Relaxed structures: Hf3Fe2In3

In Hf3Fe2In3, one In atom in 9 was replaced by Ga or Cd. All runs used one cell of 24 atoms, in which the atoms and the lattice relaxed.

Hf3Fe2In3 (started in P31m), relaxed in HSE06:
{"group": "P-62m", "cell": {"a": 7.259, "c": 3.236}, "sites": [["Fe", "2c", "1/3", "2/3", 0], ["Hf", "3g", 0, 0.5738, 0.5], ["In", "3f", 0, 0.2346, 0]]}

Hf3Fe2In3 (started in P31m), relaxed in HSE12:
{"group": "P-62m", "cell": {"a": 7.252, "c": 3.24}, "sites": [["Fe", "2c", "1/3", "2/3", 0], ["Hf", "3g", 0, 0.5738, 0.5], ["In", "3f", 0, 0.2343, 0]]}

Ga substituting for In in Hf3Fe2In3 (P31m), 1 in 9, relaxed in r2SCAN:
24
Lattice="7.2089 -0.0039 -3.2269 -3.601 -6.245 -3.2269 -3.6082 6.2496 -3.2277" pbc="T T T"
In -0.843 -1.484 -8.052
In 1.707 -0.012 -8.052
In -0.84 1.455 -8.064
Hf 1.561 -2.704 -6.466
Hf -3.076 -0.003 -6.461
Hf 1.541 2.663 -6.461
Fe -0.008 -4.169 -4.836
Fe -3.608 -2.104 -4.838
Fe 3.614 -2.077 -4.836
In -0.847 -1.484 -4.847
In 1.708 -0.008 -4.847
In -0.842 1.458 -4.845
Fe -3.607 2.086 -4.847
Fe 3.626 2.073 -4.838
Fe -0.003 4.167 -4.847
Hf -2.11 -3.596 -3.234
Hf 1.534 -2.656 -3.226
Hf -3.028 0.041 -3.213
Hf 4.17 0.029 -3.234
Hf 1.479 2.643 -3.213
Hf -2.055 3.56 -3.218
In -0.843 -1.429 -1.621
In 1.659 0.015 -1.621
Ga -0.891 1.544 -1.619

Ga substituting for In in Hf3Fe2In3 (P31m), 1 in 9, relaxed in PBEsol:
24
Lattice="7.1522 -0.0025 -3.2101 -3.5739 -6.1953 -3.2101 -3.5787 6.1986 -3.2112" pbc="T T T"
In -0.837 -1.473 -8.011
In 1.694 -0.012 -8.011
In -0.833 1.442 -8.022
Hf 1.547 -2.68 -6.431
Hf -3.05 -0.004 -6.428
Hf 1.529 2.64 -6.428
Fe -0.008 -4.135 -4.81
Fe -3.582 -2.09 -4.812
Fe 3.585 -2.06 -4.81
In -0.841 -1.472 -4.822
In 1.695 -0.008 -4.822
In -0.834 1.445 -4.821
Fe -3.579 2.07 -4.824
Fe 3.601 2.057 -4.812
Fe -0.003 4.134 -4.824
Hf -2.096 -3.568 -3.216
Hf 1.52 -2.633 -3.209
Hf -3.003 0.041 -3.197
Hf 4.138 0.031 -3.216
Hf 1.466 2.621 -3.197
Hf -2.039 3.532 -3.203
In -0.837 -1.416 -1.612
In 1.645 0.017 -1.612
Ga -0.883 1.529 -1.61

Ga substituting for In in Hf3Fe2In3 (P31m), 1 in 9, relaxed in HSE06:
24
Lattice="7.2177 -0.0046 -3.231 -3.6048 -6.253 -3.231 -3.6131 6.2581 -3.2316" pbc="T T T"
In -0.841 -1.48 -8.062
In 1.702 -0.012 -8.062
In -0.84 1.455 -8.078
Hf 1.565 -2.711 -6.476
Hf -3.086 -0.001 -6.469
Hf 1.544 2.672 -6.469
In -0.843 -1.479 -4.853
In 1.702 -0.01 -4.853
Fe -3.612 2.088 -4.852
Fe -0.002 4.172 -4.852
Fe -0.01 -4.175 -4.843
Fe -3.608 -2.103 -4.846
Fe 3.621 -2.079 -4.843
In -0.841 1.457 -4.847
Fe 3.625 2.073 -4.846
Hf -2.106 -3.597 -3.238
Hf 1.538 -2.664 -3.23
Hf -3.039 0.038 -3.217
Hf 4.168 0.025 -3.238
Hf 1.487 2.651 -3.217
Hf -2.056 3.562 -3.22
In -0.84 -1.427 -1.623
In 1.656 0.014 -1.623
Ga -0.887 1.537 -1.619

Cd substituting for In in Hf3Fe2In3 (P31m), 1 in 9, relaxed in r2SCAN:
24
Lattice="7.2535 0.0068 -3.2267 -3.6327 -6.2783 -3.2267 -3.6207 6.2712 -3.2262" pbc="T T T"
In -0.857 -1.476 -8.071
In 1.707 0.004 -8.071
In -0.851 1.474 -8.063
Hf 1.541 -2.67 -6.462
Hf -3.084 -0.005 -6.456
Hf 1.547 2.668 -6.456
Fe 0.005 -4.184 -4.846
Fe -3.627 -2.094 -4.839
Fe 3.621 -2.097 -4.846
In -0.853 -1.473 -4.843
In 1.702 0.002 -4.843
In -0.851 1.474 -4.848
Fe -3.621 2.09 -4.831
Fe 3.627 2.094 -4.839
Fe 0 4.181 -4.831
Hf -2.074 -3.599 -3.226
Hf 1.54 -2.667 -3.226
Hf -3.09 -0.008 -3.225
Hf 4.154 -0.003 -3.226
Hf 1.552 2.672 -3.225
Hf -2.076 3.596 -3.219
In -0.856 -1.457 -1.607
In 1.69 0.013 -1.607
Cd -0.844 1.461 -1.61

Cd substituting for In in Hf3Fe2In3 (P31m), 1 in 9, relaxed in PBEsol:
24
Lattice="7.1939 0.0058 -3.2088 -3.602 -6.2272 -3.2088 -3.5918 6.2211 -3.2086" pbc="T T T"
In -0.849 -1.464 -8.025
In 1.692 0.003 -8.025
In -0.844 1.462 -8.026
Hf 1.529 -2.648 -6.427
Hf -3.058 -0.003 -6.42
Hf 1.532 2.647 -6.42
Fe 0.006 -4.152 -4.819
Fe -3.596 -2.076 -4.812
Fe 3.593 -2.081 -4.819
In -0.845 -1.461 -4.818
In 1.688 0.001 -4.818
In -0.844 1.462 -4.814
Fe -3.591 2.074 -4.806
Fe 3.596 2.076 -4.812
Fe -0.001 4.147 -4.806
Hf -2.058 -3.57 -3.208
Hf 1.528 -2.647 -3.209
Hf -3.062 -0.007 -3.207
Hf 4.121 -0.003 -3.208
Hf 1.537 2.649 -3.207
Hf -2.061 3.569 -3.2
In -0.848 -1.443 -1.598
In 1.674 0.013 -1.598
Cd -0.837 1.45 -1.601

Cd substituting for In in Hf3Fe2In3 (P31m), 1 in 9, relaxed in HSE06:
24
Lattice="7.2647 0.008 -3.2308 -3.6393 -6.2875 -3.2308 -3.6249 6.2785 -3.2295" pbc="T T T"
In -0.856 -1.475 -8.082
In 1.705 0.003 -8.082
In -0.849 1.47 -8.058
Hf 1.546 -2.678 -6.468
Hf -3.091 -0.01 -6.463
Hf 1.554 2.672 -6.463
Fe 0.004 -4.186 -4.854
Fe 3.623 -2.096 -4.854
In -0.849 1.47 -4.866
Fe -3.636 -2.095 -4.845
In -0.853 -1.471 -4.848
In 1.701 0.003 -4.848
Fe -3.627 2.094 -4.835
Fe 3.632 2.101 -4.845
Fe 0 4.189 -4.835
Hf -2.077 -3.6 -3.229
Hf 1.544 -2.674 -3.229
Hf -3.102 -0.009 -3.229
Hf 4.156 -0.001 -3.229
Hf 1.559 2.682 -3.229
Hf -2.075 3.595 -3.226
In -0.855 -1.459 -1.608
In 1.691 0.011 -1.608
Cd -0.838 1.452 -1.612

Cd substituting for In in Hf3Fe2In3 (P31m), 1 in 9, relaxed in HSE12:
24
Lattice="7.2611 0.0105 -3.2345 -3.6397 -6.283 -3.2345 -3.6207 6.2713 -3.2329" pbc="T T T"
In -0.856 -1.476 -8.091
In 1.706 0.003 -8.091
In -0.845 1.463 -8.061
Hf 1.545 -2.676 -6.475
Hf -3.086 -0.014 -6.47
Hf 1.555 2.665 -6.47
Fe -0.002 -4.176 -4.859
Fe -3.64 -2.086 -4.852
Fe 3.618 -2.086 -4.859
In -0.852 -1.472 -4.854
In 1.701 0.002 -4.854
In -0.846 1.465 -4.877
Fe 3.626 2.109 -4.852
Fe -3.629 2.099 -4.84
Fe -0.003 4.192 -4.84
Hf -2.076 -3.6 -3.233
Hf 1.542 -2.671 -3.233
Hf -3.101 -0.011 -3.233
Hf 4.156 -0.002 -3.233
Hf 1.56 2.68 -3.233
Hf -2.071 3.588 -3.23
In -0.853 -1.462 -1.609
In 1.693 0.008 -1.609
Cd -0.834 1.444 -1.613
